Relaxed structures: IrSn2

In IrSn2, one Ir atom in 8 was replaced by Rh, Pd or In. All runs used one cell of 24 atoms, in which the atoms and the lattice relaxed.

IrSn2 (Fm-3m), relaxed in r2SCAN+rVV10 (VASP):
{"group": "Fm-3m", "cell": {"a": 6.338}, "sites": [["Ir", "4a", 0, 0, 0], ["Sn", "8c", 0.25, 0.25, 0.25]]}

Rh substituting for Ir in IrSn2 (Fm-3m), 1 in 8, relaxed in r2SCAN (our DFT code):
{"group": "Fm-3m", "cell": {"a": 12.719}, "sites": [["Ir", "4b", 0, 0, 0.5], ["Ir", "24d", 0, 0.25, 0.25], ["Rh", "4a", 0, 0, 0], ["Sn", "32f", 0.1248, 0.1248, 0.1248], ["Sn", "32f", 0.1251, 0.1251, 0.3749]]}

Rh substituting for Ir in IrSn2 (Fm-3m), 1 in 8, relaxed in PBEsol (our DFT code):
{"group": "Fm-3m", "cell": {"a": 12.684}, "sites": [["Ir", "4b", 0, 0, 0.5], ["Ir", "24d", 0, 0.25, 0.25], ["Rh", "4a", 0, 0, 0], ["Sn", "32f", 0.1247, 0.1247, 0.1247], ["Sn", "32f", 0.1251, 0.1251, 0.3749]]}

Rh substituting for Ir in IrSn2 (Fm-3m), 1 in 8, relaxed in HSE06 (our DFT code):
{"group": "Fm-3m", "cell": {"a": 12.676}, "sites": [["Ir", "4b", 0, 0, 0.5], ["Ir", "24d", 0, 0.25, 0.25], ["Rh", "4a", 0, 0, 0], ["Sn", "32f", 0.1248, 0.1248, 0.1248], ["Sn", "32f", 0.1252, 0.1252, 0.3748]]}

Pd substituting for Ir in IrSn2 (Fm-3m), 1 in 8, relaxed in r2SCAN (our DFT code):
{"group": "Fm-3m", "cell": {"a": 12.75}, "sites": [["Ir", "4b", 0, 0, 0.5], ["Ir", "24d", 0, 0.25, 0.25], ["Pd", "4a", 0, 0, 0], ["Sn", "32f", 0.1246, 0.1246, 0.3754], ["Sn", "32f", 0.1265, 0.1265, 0.1265]]}

Pd substituting for Ir in IrSn2 (Fm-3m), 1 in 8, relaxed in PBEsol (our DFT code):
{"group": "Fm-3m", "cell": {"a": 12.716}, "sites": [["Ir", "4b", 0, 0, 0.5], ["Ir", "24d", 0, 0.25, 0.25], ["Pd", "4a", 0, 0, 0], ["Sn", "32f", 0.1247, 0.1247, 0.3753], ["Sn", "32f", 0.1264, 0.1264, 0.1264]]}

Pd substituting for Ir in IrSn2 (Fm-3m), 1 in 8, relaxed in HSE06 (our DFT code):
{"group": "Fm-3m", "cell": {"a": 12.703}, "sites": [["Ir", "4b", 0, 0, 0.5], ["Ir", "24d", 0, 0.25, 0.25], ["Pd", "4a", 0, 0, 0], ["Sn", "32f", 0.1246, 0.1246, 0.3754], ["Sn", "32f", 0.1266, 0.1266, 0.1266]]}

In substituting for Ir in IrSn2 (Fm-3m), 1 in 8, relaxed in r2SCAN (our DFT code):
{"group": "Fm-3m", "cell": {"a": 12.891}, "sites": [["In", "4a", 0, 0, 0], ["Ir", "4b", 0, 0, 0.5], ["Ir", "24d", 0, 0.25, 0.25], ["Sn", "32f", 0.1233, 0.1233, 0.3767], ["Sn", "32f", 0.1331, 0.1331, 0.1331]]}

In substituting for Ir in IrSn2 (Fm-3m), 1 in 8, relaxed in PBEsol (our DFT code):
{"group": "Fm-3m", "cell": {"a": 12.846}, "sites": [["In", "4a", 0, 0, 0], ["Ir", "4b", 0, 0, 0.5], ["Ir", "24d", 0, 0.25, 0.25], ["Sn", "32f", 0.1234, 0.1234, 0.3766], ["Sn", "32f", 0.1329, 0.1329, 0.1329]]}

In substituting for Ir in IrSn2 (Fm-3m), 1 in 8, relaxed in r2SCAN+rVV10 (VASP):
{"group": "Fm-3m", "cell": {"a": 12.84}, "sites": [["In", "4a", 0, 0, 0], ["Ir", "4b", 0, 0, 0.5], ["Ir", "24d", 0, 0.25, 0.25], ["Sn", "32f", 0.1233, 0.1233, 0.3767], ["Sn", "32f", 0.133, 0.133, 0.133]]}

In substituting for Ir in IrSn2 (Fm-3m), 1 in 8, relaxed in HSE06 (our DFT code):
{"group": "Fm-3m", "cell": {"a": 12.847}, "sites": [["In", "4a", 0, 0, 0], ["Ir", "4b", 0, 0, 0.5], ["Ir", "24d", 0, 0.25, 0.25], ["Sn", "32f", 0.1232, 0.1232, 0.3768], ["Sn", "32f", 0.1334, 0.1334, 0.1334]]}
